Relaxed structures: TlBiS2

In TlBiS2, every Bi atom was replaced by Y or In. Each began in the structure of TlBiS2, and the atoms and the lattice relaxed within its symmetry.

TlBiS2 (R-3m), relaxed in RPBE (GPAW):
{"group": "R-3m", "cell": {"a": 4.205, "c": 22.801}, "sites": [["Bi", "3a", 0, 0, 0], ["S", "6c", 0, 0, 0.2646], ["Tl", "3b", 0, 0, 0.5]]}

TlBiS2 (R-3m), relaxed in PBE (SIESTA):
{"group": "R-3m", "cell": {"a": 4.189, "c": 22.33}, "sites": [["Bi", "3a", 0, 0, 0], ["S", "6c", 0, 0, 0.2625], ["Tl", "3b", 0, 0, 0.5]]}

TlYS2 (R-3m), relaxed in PBE (SIESTA):
{"group": "R-3m", "cell": {"a": 4.039, "c": 22.591}, "sites": [["S", "6c", 0, 0, 0.2677], ["Tl", "3b", 0, 0, 0.5], ["Y", "3a", 0, 0, 0]]}

TlInS2 (R-3m), relaxed in r2SCAN (VASP):
{"group": "R-3m", "cell": {"a": 3.872, "c": 22.425}, "sites": [["In", "3a", 0, 0, 0], ["S", "6c", 0, 0, 0.2693], ["Tl", "3b", 0, 0, 0.5]]}

TlInS2 (R-3m), relaxed in RPBE (GPAW):
{"group": "R-3m", "cell": {"a": 3.964, "c": 22.847}, "sites": [["In", "3a", 0, 0, 0], ["S", "6c", 0, 0, 0.2701], ["Tl", "3b", 0, 0, 0.5]]}

TlInS2 (R-3m), relaxed in PBE (SIESTA):
{"group": "R-3m", "cell": {"a": 3.945, "c": 22.49}, "sites": [["In", "3a", 0, 0, 0], ["S", "6c", 0, 0, 0.2688], ["Tl", "3b", 0, 0, 0.5]]}

TlYS2 (R-3m), held on the lattice of TlBiS2, relaxed in RPBE (GPAW):
{"group": "R-3m", "cell": {"a": 4.205, "c": 22.802}, "sites": [["S", "6c", 0, 0, 0.27], ["Tl", "3b", 0, 0, 0.5], ["Y", "3a", 0, 0, 0]]}

TlYS2 (R-3m), held on the lattice of TlBiS2, relaxed in PBE (SIESTA):
{"group": "R-3m", "cell": {"a": 4.189, "c": 22.333}, "sites": [["S", "6c", 0, 0, 0.2692], ["Tl", "3b", 0, 0, 0.5], ["Y", "3a", 0, 0, 0]]}
